Ba2NiPtRu2Ge4 (P-4m2)

Ba2NiPtRu2Ge4 was modelled from BaNiRuGe2 (I-4m2) by making a 1 + 1 superlattice of Ni and Pt (001) planes.

How was it computed?
VASP relaxed the cell in r2SCAN, with PBE PAW potentials (Ni, Ge_d, Ru_pv, Ba_sv_GW, Pt), a 520 eV cutoff, Gaussian smearing of 0.1 eV. That geometry also served for TM (VASP). A copy was also relaxed with PBEsol (GPAW) and the machine-learned potential SevenNet-0.

Computing times, on virtual CPUs of a shared Intel Xeon server
Method | k-points | One run
r2SCAN (VASP) | 9×9×3 | not given
r2SCAN (GPAW) | 9×9×3 | 2.9 min on 8 CPUs
PBEsol (GPAW) | 9×9×3 | 2.4 min on 4 CPUs
TM (VASP) | 9×9×3 | not given
SevenNet-0 | n/a | under 1 s on 1 CPU
One run is the wall time to compute the 10-atom cell from scratch, at fixed geometry with those k-points, plus any analysis of its bands, orbitals and charges, which differs between methods.

The properties listed below are for a state with no moment on Ni. TM is Tao and Mo's meta-GGA, which comes from an expansion of the density matrix. The density of states is a broadened average over interpolated bands, and can be 20% or more from the value at the Fermi level itself.

What does the calculation predict?
Property | r2SCAN | PBEsol | SevenNet-0 | TM
Formation energy (eV/atom) | −0.615 | −0.549 | −0.595 | n/a
Volume per atom (Å³) | 21.25 | 20.47 | 21.54 | n/a
Bulk modulus (GPa) | n/a | n/a | 59 | n/a
Density of states within 0.4 eV of E_F (states/eV per atom) | 0.36 | 0.43 | n/a | 0.41

It has no band gap in r2SCAN.

What is known of its stability?
At 0 K, SevenNet-0 finds no imaginary vibration in a supercell of 40 atoms.

Where are the atoms?
The crystal is tetragonal (P-4m2). Its primitive cell in fractional coordinates:
a, b, c = 4.139, 4.139, 12.408 Å; α, β, γ = 90°, 90°, 90°
Pt 0 0.5 0.25
Ni 0.5 0 0.75
Ge 0 0 0.3561
Ge 0.5 0.5 0.8479
Ge 0.5 0.5 0.1439
Ge 0 0 0.6521
Ru 0.5 0 0.25
Ru 0 0.5 0.75
Ba 0 0 0.9983
Ba 0.5 0.5 0.5017